Trigonal In5Ga2ScN8 from first principles

This crystal was derived from In5Ga2AlN8 (P3m1; itself made from InN by substitution) by replacing Al by Sc.

Method
VASP relaxed the cell in r2SCAN, with PBE PAW potentials (N, Sc_sv, Ga_d, In_d), a 520 eV cutoff, Gaussian smearing of 0.1 eV. That geometry also served for the hybrid HSE06 (VASP).

Computing times, on virtual CPUs of a shared AMD EPYC server
Method | k-points | One run
r2SCAN (VASP) | 11×11×2 | 4.9 min on 4 CPUs
PBE0 (VASP) | 6×6×1 | 24 min on 16 CPUs
HSE06 (VASP) | 10×10×2 | 92 min on 16 CPUs
One run is the wall time to compute the 16-atom cell from scratch, at fixed geometry with those k-points, plus any analysis of its bands, orbitals and charges, which differs between methods. HSE06 (VASP) takes its exact exchange from every second k-point along each axis.

Properties
Property | r2SCAN | HSE06
Band gap (eV) | 0.66 | 1.32
Formation energy (eV/atom) | −0.429 | n/a
Volume per atom (Å³) | 14.45 | n/a
Harmonic-mean electron mass (m_e) | 0.120 | n/a

In r2SCAN the gap is direct; the valence edge is mainly N p; the conduction edge is mainly N s and In s. PBE0 typically makes a semiconductor's gap 0.5 eV too wide. The hybrid PBE0 in the program VASP disagrees on the band gap, giving 1.95 eV. The machine-learned potential MACE-MPA-0 disagrees on the formation energy, giving −0.272 eV/atom. The tight-binding model GFN1-xTB has no result, as it relaxes the crystal to another structure.

Stability
At 0 K, the machine-learned potential MACE-MPA-0 finds no imaginary vibration in a supercell of 64 atoms.

Structure
The crystal is trigonal (P3m1). Its primitive cell in fractional coordinates:
a, b, c = 3.455, 3.455, 22.361 Å; α, β, γ = 90°, 90°, 120°
N 0.6667 0.3333 0.2317
N 0.3333 0.6667 0.0998
N 0.6667 0.3333 0.474
N 0.3333 0.6667 0.3429
N 0.6667 0.3333 0.7155
N 0.3333 0.6667 0.5853
N 0.6667 0.3333 0.9692
N 0.3333 0.6667 0.8379
Sc 0.3333 0.6667 0.7441
Ga 0.3333 0.6667 0.2565
Ga 0.3333 0.6667 0.4988
In 0.6667 0.3333 0.1338
In 0.3333 0.6667 0.0031
In 0.6667 0.3333 0.3762
In 0.6667 0.3333 0.6186
In 0.6667 0.3333 0.8725